Computed properties of KLaO2 (R3m)

This crystal was built from KScO2 (R3m) by replacing Sc by La.

Method
VASP relaxed the cell in r2SCAN, with PBE PAW potentials (O, K_sv, La), a 520 eV cutoff, Gaussian smearing of 0.02 eV. That geometry also served for the hybrid HSE06 (VASP). A copy was also relaxed with PBEsol (VASP) and the machine-learned potential PET-OMat-S.

Computing times, on virtual CPUs of a shared Intel Xeon server
Method | k-points | One run
r2SCAN (VASP) | 10×10×10 | 3.5 min on 1 CPU
PBEsol (VASP) | 10×10×10 | 77 s on 1 CPU
mBJ (VASP) | 10×10×10 | 20 min on 1 CPU
RS-DDH (VASP) | 6×6×6 | 5 min on 16 CPUs
HSE06 (VASP) | 6×6×6 | 5.3 min on 16 CPUs
PET-OMat-S | n/a | under 1 s on 1 CPU
One run is the wall time to compute the 4-atom cell from scratch, at fixed geometry with those k-points, plus any analysis of its bands, orbitals and charges, which differs between methods. One run of RS-DDH (VASP) leaves out the run for its permittivity.

Structure
data_KLaO2
_symmetry_space_group_name_H-M 'R3m'
_symmetry_Int_Tables_number 160
_cell_length_a 3.685
_cell_length_b 3.685
_cell_length_c 19.223
_cell_angle_alpha 90
_cell_angle_beta 90
_cell_angle_gamma 120
loop_
_atom_site_label
_atom_site_fract_x
_atom_site_fract_y
_atom_site_fract_z
O1 0 0 0.5677
O2 0 0 0.774
K1 0 0 0.9986
La1 0 0 0.1695

Properties
Property | Method and value
Band gap (eV) | r2SCAN gives 4.38, HSE06 gives 5.26, PBEsol gives 3.78
Formation energy (eV/atom) | r2SCAN gives −2.875, PBEsol gives −2.679
Volume per atom (Å³) | r2SCAN gives 18.83, PBEsol gives 18.48, PET-OMat-S gives 19.28
Mean static permittivity | PBEsol gives 17.8
Harmonic-mean electron mass (m_e) | r2SCAN gives 0.536, PBEsol gives 0.499
Long-wavelength refractive index | PBEsol gives 1.93
Highest TO phonon at Γ (cm⁻¹) | r2SCAN gives 422, PBEsol gives 414, PET-OMat-S gives 398

In r2SCAN the gap is indirect; the valence edge is mainly O p.

Stability
At 0 K, r2SCAN finds a vibration that is very soft or unstable.